Relaxed structures: CsNaCdS2

In CsNaCdS2, every S atom was replaced by Se or Te. Each began in the structure of CsNaCdS2, and the atoms and the lattice relaxed within its symmetry.

CsNaCdS2 (I-4m2), relaxed in r2SCAN (VASP):
{"group": "I-4m2", "cell": {"a": 4.427, "c": 14.337}, "sites": [["Cd", "2c", 0, 0.5, 0.25], ["Cs", "2a", 0, 0, 0], ["Na", "2d", 0, 0.5, 0.75], ["S", "4e", 0, 0, 0.351]]}

CsNaCdS2 (I-4m2), relaxed in PBEsol+D3 (GPAW):
{"group": "I-4m2", "cell": {"a": 4.351, "c": 14.026}, "sites": [["Cd", "2c", 0, 0.5, 0.25], ["Cs", "2a", 0, 0, 0], ["Na", "2d", 0, 0.5, 0.75], ["S", "4e", 0, 0, 0.3538]]}

CsNaCdS2 (I-4m2), relaxed in r2SCAN+D3(BJ) (VASP):
{"group": "I-4m2", "cell": {"a": 4.395, "c": 14.14}, "sites": [["Cd", "2c", 0, 0.5, 0.25], ["Cs", "2a", 0, 0, 0], ["Na", "2d", 0, 0.5, 0.75], ["S", "4e", 0, 0, 0.3527]]}

CsNaCdS2 (I-4m2), relaxed in SCAN+rVV10 (VASP):
{"group": "I-4m2", "cell": {"a": 4.39, "c": 14.14}, "sites": [["Cd", "2c", 0, 0.5, 0.25], ["Cs", "2a", 0, 0, 0], ["Na", "2d", 0, 0.5, 0.75], ["S", "4e", 0, 0, 0.3529]]}

CsNaCdS2 (I-4m2), relaxed in BLYP (SIESTA):
{"group": "I-4m2", "cell": {"a": 4.564, "c": 14.909}, "sites": [["Cd", "2c", 0, 0.5, 0.25], ["Cs", "2a", 0, 0, 0], ["Na", "2d", 0, 0.5, 0.75], ["S", "4e", 0, 0, 0.3501]]}

CsNaCdSe2 (I-4m2), relaxed in r2SCAN (VASP):
{"group": "I-4m2", "cell": {"a": 4.565, "c": 14.864}, "sites": [["Cd", "2c", 0, 0.5, 0.25], ["Cs", "2a", 0, 0, 0], ["Na", "2d", 0, 0.5, 0.75], ["Se", "4e", 0, 0, 0.3549]]}

CsNaCdSe2 (I-4m2), relaxed in PBEsol+D3 (GPAW):
{"group": "I-4m2", "cell": {"a": 4.489, "c": 14.523}, "sites": [["Cd", "2c", 0, 0.5, 0.25], ["Cs", "2a", 0, 0, 0], ["Na", "2d", 0, 0.5, 0.75], ["Se", "4e", 0, 0, 0.3576]]}

CsNaCdSe2 (I-4m2), relaxed in r2SCAN+D3(BJ) (VASP):
{"group": "I-4m2", "cell": {"a": 4.529, "c": 14.652}, "sites": [["Cd", "2c", 0, 0.5, 0.25], ["Cs", "2a", 0, 0, 0], ["Na", "2d", 0, 0.5, 0.75], ["Se", "4e", 0, 0, 0.3567]]}

CsNaCdSe2 (I-4m2), relaxed in SCAN+rVV10 (VASP):
{"group": "I-4m2", "cell": {"a": 4.526, "c": 14.673}, "sites": [["Cd", "2c", 0, 0.5, 0.25], ["Cs", "2a", 0, 0, 0], ["Na", "2d", 0, 0.5, 0.75], ["Se", "4e", 0, 0, 0.3567]]}

CsNaCdSe2 (I-4m2), relaxed in BLYP (SIESTA):
{"group": "I-4m2", "cell": {"a": 4.709, "c": 15.47}, "sites": [["Cd", "2c", 0, 0.5, 0.25], ["Cs", "2a", 0, 0, 0], ["Na", "2d", 0, 0.5, 0.75], ["Se", "4e", 0, 0, 0.3535]]}

CsNaCdTe2 (I-4m2), relaxed in r2SCAN (VASP):
{"group": "I-4m2", "cell": {"a": 4.816, "c": 15.88}, "sites": [["Cd", "2c", 0, 0.5, 0.25], ["Cs", "2a", 0, 0, 0], ["Na", "2d", 0, 0.5, 0.75], ["Te", "4e", 0, 0, 0.3588]]}

CsNaCdTe2 (I-4m2), relaxed in PBEsol+D3 (GPAW):
{"group": "I-4m2", "cell": {"a": 4.724, "c": 15.355}, "sites": [["Cd", "2c", 0, 0.5, 0.25], ["Cs", "2a", 0, 0, 0], ["Na", "2d", 0, 0.5, 0.75], ["Te", "4e", 0, 0, 0.362]]}

CsNaCdTe2 (I-4m2), relaxed in r2SCAN+D3(BJ) (VASP):
{"group": "I-4m2", "cell": {"a": 4.771, "c": 15.675}, "sites": [["Cd", "2c", 0, 0.5, 0.25], ["Cs", "2a", 0, 0, 0], ["Na", "2d", 0, 0.5, 0.75], ["Te", "4e", 0, 0, 0.3606]]}

CsNaCdTe2 (I-4m2), relaxed in SCAN+rVV10 (VASP):
{"group": "I-4m2", "cell": {"a": 4.774, "c": 15.629}, "sites": [["Cd", "2c", 0, 0.5, 0.25], ["Cs", "2a", 0, 0, 0], ["Na", "2d", 0, 0.5, 0.75], ["Te", "4e", 0, 0, 0.3605]]}

CsNaCdTe2 (I-4m2), relaxed in BLYP (SIESTA):
{"group": "I-4m2", "cell": {"a": 4.97, "c": 16.452}, "sites": [["Cd", "2c", 0, 0.5, 0.25], ["Cs", "2a", 0, 0, 0], ["Na", "2d", 0, 0.5, 0.75], ["Te", "4e", 0, 0, 0.3578]]}

CsNaCdSe2 (I-4m2), held on the lattice of CsNaCdS2, relaxed in r2SCAN (VASP):
{"group": "I-4m2", "cell": {"a": 4.427, "c": 14.337}, "sites": [["Cd", "2c", 0, 0.5, 0.25], ["Cs", "2a", 0, 0, 0], ["Na", "2d", 0, 0.5, 0.75], ["Se", "4e", 0, 0, 0.3605]]}

CsNaCdSe2 (I-4m2), held on the lattice of CsNaCdS2, relaxed in PBEsol+D3 (GPAW):
{"group": "I-4m2", "cell": {"a": 4.35, "c": 14.027}, "sites": [["Cd", "2c", 0, 0.5, 0.25], ["Cs", "2a", 0, 0, 0], ["Na", "2d", 0, 0.5, 0.75], ["Se", "4e", 0, 0, 0.3633]]}

CsNaCdSe2 (I-4m2), held on the lattice of CsNaCdS2, relaxed in r2SCAN+D3(BJ) (VASP):
{"group": "I-4m2", "cell": {"a": 4.394, "c": 14.14}, "sites": [["Cd", "2c", 0, 0.5, 0.25], ["Cs", "2a", 0, 0, 0], ["Na", "2d", 0, 0.5, 0.75], ["Se", "4e", 0, 0, 0.3621]]}

CsNaCdSe2 (I-4m2), held on the lattice of CsNaCdS2, relaxed in SCAN+rVV10 (VASP):
{"group": "I-4m2", "cell": {"a": 4.39, "c": 14.136}, "sites": [["Cd", "2c", 0, 0.5, 0.25], ["Cs", "2a", 0, 0, 0], ["Na", "2d", 0, 0.5, 0.75], ["Se", "4e", 0, 0, 0.3622]]}

CsNaCdSe2 (I-4m2), held on the lattice of CsNaCdS2, relaxed in BLYP (SIESTA):
{"group": "I-4m2", "cell": {"a": 4.564, "c": 14.909}, "sites": [["Cd", "2c", 0, 0.5, 0.25], ["Cs", "2a", 0, 0, 0], ["Na", "2d", 0, 0.5, 0.75], ["Se", "4e", 0, 0, 0.3593]]}
